Trigonal Hf4Ru2NiGa from first principles

Hf4Ru2NiGa was built from Sc4Ru2NiGa (R-3m) by replacing Sc by Hf.

How was it computed?
Structure relaxed by r2SCAN in the program VASP. Relaxed separately: PBEsol (GPAW) and the machine-learned potential SevenNet-0.

Computing times, on virtual CPUs of a shared AMD EPYC server
Method | k-points | One run
r2SCAN (VASP) | 9×9×9 | not given
r2SCAN (GPAW) | 9×9×9 | 16 min on 8 CPUs
PBEsol (GPAW) | 9×9×9 | 4.5 min on 8 CPUs
LAK (VASP) | 9×9×9 | not given
SevenNet-0 | n/a | under 1 s on 1 CPU
One run is the wall time to compute the 8-atom cell from scratch, at fixed geometry with those k-points, plus any analysis of its bands, orbitals and charges, which differs between methods.

The properties listed below are for a state with no moment on Ni. The density of states is a broadened average over interpolated bands, and can be 20% or more from the value at the Fermi level itself.

Where are the atoms?
data_Hf4Ru2NiGa
_symmetry_space_group_name_H-M 'R-3m'
_symmetry_Int_Tables_number 166
_cell_length_a 4.573
_cell_length_b 4.573
_cell_length_c 22.47
_cell_angle_alpha 90
_cell_angle_beta 90
_cell_angle_gamma 120
loop_
_atom_site_label
_atom_site_fract_x
_atom_site_fract_y
_atom_site_fract_z
Hf1 0 0 0.1209
Hf2 0 0 0.3717
Ni1 0 0 0
Ga1 0 0 0.5
Ru1 0 0 0.2498

What does the calculation predict?
Formation energy (eV/atom): r2SCAN gives −0.546, PBEsol gives −0.486, SevenNet-0 gives −0.603
Volume per atom (Å³): r2SCAN gives 16.96, PBEsol gives 16.78, SevenNet-0 gives 17.37
Bulk modulus (GPa): SevenNet-0 gives 140
Density of states at E_F (states/eV per atom): r2SCAN gives 0.65, PBEsol gives 0.69

It has no band gap in r2SCAN, and the states at the Fermi level are mainly Hf d, Ru d and Ni d.

What is known of its stability?
At 0 K, SevenNet-0 finds it unstable, with imaginary vibration in a supercell of 64 atoms (down to 30i cm⁻¹).